Monoclinic Ga3AlBi3As from first principles

Ga3AlBi3As was modelled from Ga3AlSb4 (Amm2; itself made from GaSb by substitution) by replacing 25% of the Sb by As in an ordered pattern, then replacing Sb by Bi.

Our DFT code relaxed the cell in r2SCAN, with our DFT code's soft PAW datasets, plane waves to 500 eV, Gaussian smearing of 0.1 eV. A copy was also relaxed with PBEsol (our DFT code), the machine-learned potential MACE-MPA-0 and the hybrid HISS (our DFT code).

Computing times, on virtual CPUs of a shared AMD EPYC server
Method | k-points | One run
r2SCAN (our DFT code) | 9×5×5 | 3 min on 1 CPU
PBEsol (our DFT code) | 9×5×5 | 97 s on 1 CPU
TM (VASP) | 9×5×5 | not given
r2SCAN+SOC (our DFT code) | 9×5×5 | 2.7 min on 2 CPUs
HISS (our DFT code) | 9×5×5 | 76 s on 8 CPUs
HSE06 (our DFT code) | 9×5×5 | 91 s on 8 CPUs
MACE-MPA-0 | n/a | under 1 s on 1 CPU
One run is the wall time to compute the 8-atom cell from scratch, at fixed geometry with those k-points, plus any analysis of its bands, orbitals and charges, which differs between methods.

HISS tends to make a metal's bands too wide and its moments too large, so a GGA is often nearer to measurement. HISS is a doubly range-separated hybrid on PBE, with exact exchange only at middle range. The density of states is a broadened average over interpolated bands, and can be 20% or more from the value at the Fermi level itself.

Monoclinic, Pm (No. 6), with a = 7.579 Å, b = 4.374 Å, c = 7.588 Å, β = 109.5°
Al 1b (0.975, 1/2, 0.989)
Ga 1a (0.512, 0, 0.989), 1b (0.509, 1/2, 0.521), 1a (0.003, 0, 0.502)
As 1b (0.623, 1/2, 0.874)
Bi 1a (0.627, 0, 0.377), 1a (0.125, 0, 0.877), 1b (0.127, 1/2, 0.372)

Property | Method and value
Formation energy (eV/atom) | r2SCAN gives −0.086, PBEsol gives 0.010, MACE-MPA-0 gives −0.040
Volume per atom (Å³) | r2SCAN gives 29.64, PBEsol gives 29.39, MACE-MPA-0 gives 30.62, HISS gives 28.98
Bulk modulus (GPa) | MACE-MPA-0 gives 45
Density of states at E_F (states/eV per atom) | r2SCAN gives 0.06, PBEsol gives 0.09
Shear modulus (GPa) | MACE-MPA-0 gives 18
Debye temperature from elasticity (K) | MACE-MPA-0 gives 177

It has no band gap in r2SCAN. The hybrid HSE06 in our DFT code disagrees on the Debye temperature from elasticity, giving 223 K.

At 0 K, r2SCAN finds no imaginary vibration at the zone centre.